Tetragonal Ca2CoGe2O7 from first principles

The starting structure is that of Ca2ZnGe2O7 (P-421m), with Zn replaced by Co.

VASP relaxed the atoms and the lattice in PBE+U, with PBE PAW potentials (O, Ca_pv, Co, Ge_d), a 520 eV cutoff, Gaussian smearing of 0.05 eV, U = 3.32 eV on Co d and 3×3×4 k-points along the computed cell's own vectors. r2SCAN was run once at that geometry, with no U, from the same starting spins. The spins are collinear and spin–orbit coupling is left out, so no moment has an orbital part. An atom's moment is the part within a sphere round it, so the atoms' moments needn't add up to the cell's. In a test, such moments on V to Ni lay typically 0.2 to 0.4 μB from measured ordered moments. In a test, a search of spin orders like the one below ended with antiparallel spins for three in four known antiferromagnets, and with parallel ones for seven in eight ferromagnets.

Computing times, on virtual CPUs of a shared server
Method | k-points | Work | Runs | Total CPU time
PBE+U (VASP) | 3×3×4 | 1 cell of 24 atoms, relaxed | 4 | 88 min
r2SCAN (VASP) | 3×3×4 | 1 cell of 24 atoms, fixed geometry | 1 | 56 min
A total includes any relaxation, mostly from another method's geometry, and further runs for band edges, spin states, other properties or references, whose cells and meshes can differ.

A machine-learned potential finds that the relaxed structure, once disturbed, distorts and gains about 6 meV per atom or more. The PBE+U formation energy is against the pure elements, each relaxed by the same method but with no U on Co. It includes the fitted corrections of Wang et al. (2021) that the Materials Project uses: −0.687 eV for each O and −1.638 eV for each Co. In a test on known compounds, such values lay typically 0.05 eV per atom from measured enthalpies, and over 0.18 in one case of ten. It doesn't show whether the crystal is stable against other compounds.

Net spin moment of the 24-atom cell: PBE+U gives 0.00 μB, r2SCAN gives 0.00 μB
Formation energy: PBE+U gives −2.485 eV/atom
Volume: PBE+U gives 14.14 Å³ per atom

In PBE+U the state given has antiparallel spins that cancel, and a gap at the computed k-points. Its spins started with sizes of 4 μB on Co. The crystal was first relaxed from a start with parallel spins, and one other pattern of signs was then tried at that geometry. That lay 3 meV per atom of Co below the first state, so it was relaxed in its turn and is the one given. The first had parallel spins, with a net moment of 6.00 μB for this cell. So small a difference leaves the true order open. The relaxation kept the symmetry of the atoms and their starting spins. Any distortions of under 0.02 Å were then averaged out.

The crystal is tetragonal (P-421m). Its 24-atom cell in POSCAR format:
Ca2CoGe2O7
1.0
8.0554 0 0
0 8.0554 0
0 0 5.2282
O Ca Co Ge
14 4 2 4
Direct
0.6728 0.413 0.7732
0.3272 0.587 0.7732
0.413 0.3272 0.2268
0.587 0.6728 0.2268
0.913 0.1728 0.7732
0.8272 0.913 0.2268
0.1728 0.087 0.2268
0.087 0.8272 0.7732
0.8596 0.3596 0.2745
0.6404 0.8596 0.7255
0.5 0 0.2059
0 0.5 0.7941
0.1404 0.6404 0.2745
0.3596 0.1404 0.7255
0.3325 0.8325 0.5082
0.1675 0.3325 0.4918
0.8325 0.6675 0.4918
0.6675 0.1675 0.5082
0.5 0.5 0
0 0 0
0.145 0.645 0.9417
0.355 0.145 0.0583
0.645 0.855 0.0583
0.855 0.355 0.9417

Spin moments in μB, in the same order of atoms:
PBE+U: 0.04 0.04 0.04 0.04 −0.04 −0.04 −0.04 −0.04 0.00 0.00 0.00 0.00 0.00 0.00 0.00 0.00 0.00 0.00 2.69 −2.69 0.00 0.00 0.00 0.00
r2SCAN: 0.05 0.05 0.05 0.05 −0.05 −0.05 −0.05 −0.05 0.00 0.00 0.00 0.00 0.00 0.00 0.00 0.00 0.00 0.00 2.64 −2.64 0.00 0.00 0.00 0.00